Relaxed structures: Co2Pt

Films of Co2Pt with (001) faces were cut to different thicknesses. Each has the bulk's composition, and bare surfaces. The in-plane lattice was held at the bulk's, and all atoms relaxed.

Co2Pt (I41/amd), spin-polarized, relaxed in PBEsol:
{"group": "I4_1/amd", "origin": 2, "cell": {"a": 3.647, "c": 21.921}, "sites": [["Co", "8e", 0, 0.25, 0.1249], ["Co", "8e", 0, 0.25, 0.2949], ["Pt", "8e", 0, 0.25, 0.7943]]}

The (001) surface of Co2Pt (I41/amd), 5.5 Å film, spin-polarized, relaxed in PBEsol:
6
Lattice="3.6472 0 0 0 3.6472 0 0 0 16.5375" pbc="T T F"
Pt 1.824 0 6.492
Co 0 1.824 6.627
Co 0 0 8.269
Co 1.824 1.824 8.269
Co 0 1.824 9.91
Pt 1.824 0 10.046

The (001) surface of Co2Pt (I41/amd), 11.0 Å film, spin-polarized, relaxed in PBEsol:
12
Lattice="3.6472 0 0 0 3.6472 0 0 0 22.0164" pbc="T T F"
Pt 1.824 0 6.488
Co 0 1.824 6.643
Co 0 0 8.244
Co 1.824 1.824 8.237
Pt 1.824 0 10.032
Co 0 1.824 10.068
Co 1.824 1.824 11.949
Pt 0 0 11.984
Co 1.824 0 13.772
Co 0 1.824 13.779
Co 1.824 1.824 15.373
Pt 0 0 15.528

The (001) surface of Co2Pt (I41/amd), 16.4 Å film, spin-polarized, relaxed in PBEsol:
18
Lattice="3.6472 0 0 0 3.6472 0 0 0 27.4953" pbc="T T F"
Pt 1.824 0 6.494
Co 0 1.824 6.649
Co 0 0 8.249
Co 1.824 1.824 8.246
Pt 1.824 0 10.036
Co 0 1.824 10.053
Pt 0 0 11.981
Co 1.824 1.824 11.982
Co 1.824 0 13.744
Co 0 1.824 13.752
Pt 0 0 15.514
Co 1.824 1.824 15.513
Co 1.824 0 17.442
Pt 0 1.824 17.459
Co 0 0 19.246
Co 1.824 1.824 19.25
Co 1.824 0 20.846
Pt 0 1.824 21.001

The (001) surface of Co2Pt (I41/amd), 21.9 Å film, spin-polarized, relaxed in PBEsol:
24
Lattice="3.6472 0 0 0 3.6472 0 0 0 32.9743" pbc="T T F"
Pt 1.824 0 6.486
Co 0 1.824 6.641
Co 0 0 8.243
Co 1.824 1.824 8.238
Pt 1.824 0 10.031
Co 0 1.824 10.048
Pt 0 0 11.977
Co 1.824 1.824 11.975
Co 1.824 0 13.746
Co 0 1.824 13.75
Pt 0 0 15.515
Co 1.824 1.824 15.498
Co 1.824 0 17.476
Pt 0 1.824 17.459
Co 0 0 19.224
Co 1.824 1.824 19.229
Co 1.824 0 20.999
Pt 0 1.824 20.998
Co 0 0 22.926
Pt 1.824 1.824 22.943
Co 1.824 0 24.736
Co 0 1.824 24.731
Co 0 0 26.333
Pt 1.824 1.824 26.488
